Relaxed structures: ZrRuIrAl

One point defect at a time was put into ZrRuIrAl: Al vacancy; Zr vacancy; Zr-on-Ru antisite. The perfect cell has 32 atoms. Its lattice was held, and the atoms relaxed.

ZrRuIrAl (F-43m), relaxed in r2SCAN (VASP):
{"group": "F-43m", "cell": {"a": 6.284}, "sites": [["Al", "4b", 0, 0, 0.5], ["Ir", "4c", 0.25, 0.25, 0.25], ["Ru", "4d", 0.25, 0.25, 0.75], ["Zr", "4a", 0, 0, 0]]}

ZrRuIrAl (F-43m), relaxed in PBEsol (VASP):
{"group": "F-43m", "cell": {"a": 6.252}, "sites": [["Al", "4b", 0, 0, 0.5], ["Ir", "4c", 0.25, 0.25, 0.25], ["Ru", "4d", 0.25, 0.25, 0.75], ["Zr", "4a", 0, 0, 0]]}

A neutral Al vacancy in ZrRuIrAl (F-43m), 32-atom cell, relaxed in r2SCAN (VASP):
{"group": "F-43m", "cell": {"a": 12.568}, "sites": [["Al", "4c", 0.25, 0.25, 0.25], ["Al", "24f", 0, 0, 0.2502], ["Ir", "16e", 0.1224, 0.1224, 0.8776], ["Ir", "16e", 0.1257, 0.1257, 0.3743], ["Ru", "16e", 0.123, 0.123, 0.623], ["Ru", "16e", 0.1259, 0.1259, 0.1259], ["Zr", "4a", 0, 0, 0], ["Zr", "4b", 0, 0, 0.5], ["Zr", "24g", 0.0039, 0.25, 0.75]]}

A neutral Al vacancy in ZrRuIrAl (F-43m), 32-atom cell, relaxed in PBEsol (VASP):
{"group": "F-43m", "cell": {"a": 12.504}, "sites": [["Al", "4c", 0.25, 0.25, 0.25], ["Al", "24f", 0, 0, 0.2502], ["Ir", "16e", 0.1227, 0.1227, 0.8773], ["Ir", "16e", 0.1256, 0.1256, 0.3744], ["Ru", "16e", 0.1233, 0.1233, 0.6233], ["Ru", "16e", 0.1258, 0.1258, 0.1258], ["Zr", "4a", 0, 0, 0], ["Zr", "4b", 0, 0, 0.5], ["Zr", "24g", 0.0039, 0.25, 0.75]]}

A neutral Zr vacancy in ZrRuIrAl (F-43m), 32-atom cell, relaxed in r2SCAN (VASP):
{"group": "F-43m", "cell": {"a": 12.568}, "sites": [["Al", "4c", 0.25, 0.25, 0.25], ["Al", "4d", 0.25, 0.25, 0.75], ["Al", "24f", 0, 0, 0.2449], ["Ir", "16e", 0.1241, 0.1241, 0.8759], ["Ir", "16e", 0.1242, 0.1242, 0.3758], ["Ru", "16e", 0.1205, 0.1205, 0.1205], ["Ru", "16e", 0.1245, 0.1245, 0.6245], ["Zr", "4b", 0, 0, 0.5], ["Zr", "24g", 0.0002, 0.25, 0.25]]}

A neutral Zr vacancy in ZrRuIrAl (F-43m), 32-atom cell, relaxed in PBEsol (VASP):
{"group": "F-43m", "cell": {"a": 12.504}, "sites": [["Al", "4c", 0.25, 0.25, 0.25], ["Al", "4d", 0.25, 0.25, 0.75], ["Al", "24f", 0, 0, 0.2452], ["Ir", "16e", 0.1236, 0.1236, 0.8764], ["Ir", "16e", 0.1242, 0.1242, 0.3758], ["Ru", "16e", 0.1206, 0.1206, 0.1206], ["Ru", "16e", 0.1243, 0.1243, 0.6243], ["Zr", "4b", 0, 0, 0.5], ["Zr", "24g", 0.0002, 0.25, 0.25]]}

A neutral Zr-on-Ru antisite in ZrRuIrAl (F-43m), 32-atom cell, spin-polarized, relaxed in r2SCAN (VASP):
{"group": "F-43m", "cell": {"a": 12.568}, "sites": [["Al", "16e", 0.1206, 0.1206, 0.8794], ["Al", "16e", 0.1271, 0.1271, 0.3729], ["Ir", "4a", 0, 0, 0], ["Ir", "4b", 0, 0, 0.5], ["Ir", "24g", 0.001, 0.25, 0.75], ["Ru", "4c", 0.25, 0.25, 0.25], ["Ru", "24f", 0, 0, 0.2495], ["Zr", "4d", 0.25, 0.25, 0.75], ["Zr", "16e", 0.1221, 0.1221, 0.6221], ["Zr", "16e", 0.1261, 0.1261, 0.1261]]}

A neutral Zr-on-Ru antisite in ZrRuIrAl (F-43m), 32-atom cell, spin-polarized, relaxed in PBEsol (VASP):
{"group": "F-43m", "cell": {"a": 12.504}, "sites": [["Al", "16e", 0.1207, 0.1207, 0.8792], ["Al", "16e", 0.127, 0.127, 0.373], ["Ir", "4a", 0, 0, 0], ["Ir", "4b", 0, 0, 0.5], ["Ir", "24g", 0.0012, 0.25, 0.75], ["Ru", "4c", 0.25, 0.25, 0.25], ["Ru", "24f", 0, 0, 0.2496], ["Zr", "4d", 0.25, 0.25, 0.75], ["Zr", "16e", 0.1222, 0.1222, 0.6222], ["Zr", "16e", 0.126, 0.126, 0.126]]}
